Relaxed structures: FePtNi6

In FePtNi6, one Fe atom in 4 was replaced by Co or Cu. All runs used one cell of 32 atoms, in which the atoms and the lattice relaxed.

Co substituting for Fe in FePtNi6 (Fm-3m), 1 in 4, spin-polarized, relaxed in PBEsol:
{"group": "Pm-3m", "cell": {"a": 7.099}, "sites": [["Co", "1a", 0, 0, 0], ["Fe", "3c", 0, 0.5, 0.5], ["Ni", "12i", 0, 0.2494, 0.2494], ["Ni", "12j", 0.2499, 0.2499, 0.5], ["Pt", "1b", 0.5, 0.5, 0.5], ["Pt", "3d", 0, 0, 0.5]]}

Cu substituting for Fe in FePtNi6 (Fm-3m), 1 in 4, spin-polarized, relaxed in PBEsol:
{"group": "Pm-3m", "cell": {"a": 7.101}, "sites": [["Cu", "1a", 0, 0, 0], ["Fe", "3c", 0, 0.5, 0.5], ["Ni", "12i", 0, 0.252, 0.252], ["Ni", "12j", 0.2503, 0.2503, 0.5], ["Pt", "1b", 0.5, 0.5, 0.5], ["Pt", "3d", 0, 0, 0.5]]}
